Crystal record: Mn2BiI (P3m1)

This crystal was modelled from Mn2AsCl (P-6m2; itself made from MnTe by substitution) by replacing As by Bi, then replacing Cl by I.

PBE: plane-wave DFT (GPAW), gave the structure
HSE06: hybrid DFT (VASP), at the PBE geometry
PBE+U: plane-wave DFT (VASP; U = 3.9 eV on Mn d), relaxed for itself

Computing times, on virtual CPUs of a shared Intel Xeon (Granite Rapids) server
Method | k-points | One run
PBE (GPAW) | 8×8×4 | 98 s on 2 CPUs
PBE+U (VASP) | 8×8×4 | not given
r2SCAN (VASP) | 8×8×4 | not given
HSE06 (VASP) | 4×4×3 | not given
One run is the wall time to compute the 4-atom cell from scratch, at fixed geometry with those k-points, plus any analysis of its bands, orbitals and charges, which differs between methods.

To within 0.02 Å, the relaxed crystal has the higher symmetry P-6m2. A machine-learned potential finds that this structure, once disturbed, distorts and gains at least 91 meV per atom. In a test of crystals so near a higher symmetry, about one in twenty had stopped over 1 meV per atom short of its minimum. The HSE06 k-mesh misses a band edge, which was reached by a step of 0.39 eV along the PBE bands. Spin-orbit coupling is left out of the properties listed below, though the crystal holds Bi and I. The formation energy's elemental references include the I2 molecule and antiferromagnetic fcc Mn. Bulk Mn2BiI was computed with one antiparallel order, which can lower its symmetry. At its relaxed geometry under PBE, the parallel order ends about 100 meV per magnetic atom higher, and no other order was tried.

The crystal is trigonal (P3m1). Its primitive cell in POSCAR format:
Mn2BiI
1.0
4.2777 0 0
-2.1388 3.7046 0
0 0 6.7314
I Mn Bi
1 2 1
Direct
0.3333 0.6667 0.5002
0.6667 0.3333 0.7924
0.6667 0.3333 0.2073
0 0 0.0001

Band gap (eV): PBE gives 0.41, HSE06 gives 1.16, PBE+U gives 0.18
Formation energy (eV/atom): PBE gives 0.238
Volume per atom (Å³): PBE gives 26.67, PBE+U gives 29.49
Harmonic-mean hole mass (m_e): PBE gives 0.38

In PBE the valence edge is mainly Mn d; the conduction edge is mainly Mn d and Mn s. RevPBE+U in our DFT code has no result, as its electronic state failed the program's own checks. The machine-learned potential PET-OMat-S has no result, as it relaxes the parent to another structure.

In PBE it is unstable against its elements.